Tetragonal InGa5Sc2N8 from first principles

InGa5Sc2N8 was modelled from InGa5Al2N8 (P-42m; itself made from Ga3AlN4 by substitution) by replacing Al by Sc.

The DFT code relaxed the cell in PBEsol, with the DFT code's soft PAW datasets, plane waves to 420 eV, Gaussian smearing of 0.1 eV. That geometry also served for the hybrid HSE06. A copy was also relaxed with the machine-learned potential MACE-MPA-0.

Computing times, on virtual CPUs of a shared Intel Xeon (Granite Rapids) server
Method | k-points | One run
PBEsol | 7×7×4 | 2.1 min on 1 CPU
r2SCAN | 7×7×4 | 2.1 min on 1 CPU
HSE06 | 4×4×2 | 4.7 min on 2 CPUs
MACE-MPA-0 | n/a | under 1 s on 1 CPU
One run is the wall time to compute the 16-atom cell from scratch, at fixed geometry with those k-points, plus any analysis of its bands, orbitals and charges, which differs between methods.

The crystal is tetragonal (P-42m). Its primitive cell in POSCAR format:
InGa5Sc2N8
1.0
4.6269 0 0
0 4.6269 0
0 0 9.3642
N Sc Ga In
8 2 5 1
Direct
0.2419 0.2419 0.6413
0.74 0.26 0.8748
0.7581 0.7581 0.6413
0.26 0.74 0.8748
0.26 0.26 0.1252
0.7581 0.2419 0.3587
0.74 0.74 0.1252
0.2419 0.7581 0.3587
0 0 0
0 0 0.5
0 0.5 0.758
0.5 0.5 0
0.5 0 0.758
0 0.5 0.242
0.5 0 0.242
0.5 0.5 0.5

At 0 K, PBEsol finds no imaginary vibration at the zone centre.

Band gap (eV): PBEsol gives 2.02, HSE06 gives 3.25
Formation energy (eV/atom): PBEsol gives −0.727, MACE-MPA-0 gives −0.662
Volume per atom (Å³): PBEsol gives 12.53, MACE-MPA-0 gives 12.88
Bulk modulus (GPa): PBEsol gives 167, MACE-MPA-0 gives 128
Harmonic-mean electron mass (m_e): PBEsol gives 0.239

In PBEsol the gap is nearly direct; the valence edge is mainly N p; the conduction edge is mainly N s and Sc s.